Relaxed structures: BiSeBr

One point defect at a time was put into a sheet of BiSeBr: Se vacancy; Bi vacancy. The perfect cell has 36 atoms. Its lattice was held, and the atoms relaxed.

A neutral Bi vacancy in a sheet of BiSeBr, 36-atom cell, spin-polarized, relaxed in HSE06 (VASP):
35
Lattice="0 14.3802 0 -12.4536 -7.1901 0 0 0 16.5116" pbc="T T F"
Se -2.585 0.904 6.326
Se 0 5.381 6.326
Se -9.869 8.094 6.326
Se -8.283 -2.385 6.595
Se -4.184 -2.409 6.594
Se -10.384 1.233 6.594
Se -6.254 1.176 6.594
Se -8.269 4.781 6.594
Se -4.171 4.805 6.595
Se -6.199 8.366 6.594
Se -2.07 8.423 6.594
Se 0 11.961 6.595
Bi -6.221 -1.195 8.12
Bi -8.302 2.397 8.117
Bi -6.232 5.995 8.12
Bi -4.151 9.587 8.117
Bi 0 9.58 8.12
Bi -8.302 -4.77 8.15
Bi -10.358 -1.21 8.15
Bi -4.152 2.42 8.15
Bi -10.398 5.98 8.15
Bi -2.096 5.98 8.15
Bi -2.056 13.17 8.15
Br -10.577 -3.71 9.609
Br 0 0.23 9.609
Br -1.876 3.48 9.609
Br -8.322 0.001 10.021
Br -4.13 0.013 10.018
Br -10.368 3.611 10.021
Br -6.218 3.578 10.021
Br -8.324 7.203 10.018
Br -4.132 7.191 10.021
Br 0 7.165 10.018
Br -6.236 10.768 10.021
Br -2.086 10.801 10.021

A neutral Bi vacancy in a sheet of BiSeBr, 36-atom cell, spin-polarized, relaxed in PBEsol (VASP):
35
Lattice="0 14.229 0 -12.3227 -7.1145 0 0 0 16.5116" pbc="T T F"
Se -2.722 0.8 6.317
Se 0 5.515 6.317
Se -9.601 7.914 6.317
Se -8.217 -2.373 6.574
Se -10.266 1.198 6.566
Se -6.173 1.182 6.566
Se -8.206 4.734 6.566
Se -4.106 4.742 6.574
Se -6.149 8.297 6.566
Se -2.057 8.312 6.566
Se -4.116 11.849 6.566
Se 0 11.86 6.574
Bi -6.162 -1.186 8.115
Bi -8.215 2.372 8.116
Bi -6.16 5.928 8.115
Bi -4.108 9.486 8.116
Bi 0 9.487 8.115
Bi -8.245 -4.737 8.161
Bi -10.278 -1.214 8.161
Bi -2.034 -1.163 8.161
Bi -4.078 2.378 8.161
Bi -2.045 5.9 8.161
Bi -10.289 5.951 8.161
Br -10.492 -3.686 9.648
Br 0 0.258 9.648
Br -1.83 3.428 9.648
Br -8.171 0.03 10.025
Br -4.112 -0.003 10.041
Br -10.265 3.504 10.025
Br -6.209 3.581 10.025
Br -8.211 7.112 10.041
Br -4.152 7.144 10.025
Br 0 7.12 10.041
Br -2.057 10.619 10.025
Br -6.114 10.695 10.025

A neutral Bi vacancy in a sheet of BiSeBr, 36-atom cell, spin-polarized, relaxed in r2SCAN (VASP):
35
Lattice="0 14.3889 0 -12.4611 -7.1944 0 0 0 16.5116" pbc="T T F"
Se -2.565 0.917 6.343
Se 0 5.359 6.343
Se -9.897 8.112 6.343
Se -8.299 -2.393 6.577
Se -4.175 -2.408 6.567
Se -10.386 1.222 6.567
Se -6.25 1.186 6.567
Se -8.286 4.786 6.567
Se -4.163 4.801 6.577
Se -6.211 8.38 6.567
Se -2.075 8.417 6.567
Se 0 11.98 6.577
Bi -6.225 -1.196 8.104
Bi -8.307 2.398 8.108
Bi -6.236 5.999 8.104
Bi -4.154 9.593 8.108
Bi 0 9.586 8.104
Bi -8.321 -4.778 8.153
Bi -10.376 -1.22 8.153
Bi -4.14 2.416 8.153
Bi -10.406 5.998 8.153
Bi -2.086 5.975 8.153
Bi -2.055 13.193 8.153
Br -10.579 -3.709 9.65
Br 0 0.224 9.65
Br -1.882 3.485 9.65
Br -8.299 0.016 10.028
Br -4.142 0.007 10.036
Br -10.375 3.582 10.028
Br -6.249 3.596 10.028
Br -8.319 7.201 10.036
Br -4.162 7.21 10.028
Br 0 7.181 10.036
Br -6.213 10.791 10.028
Br -2.087 10.777 10.028
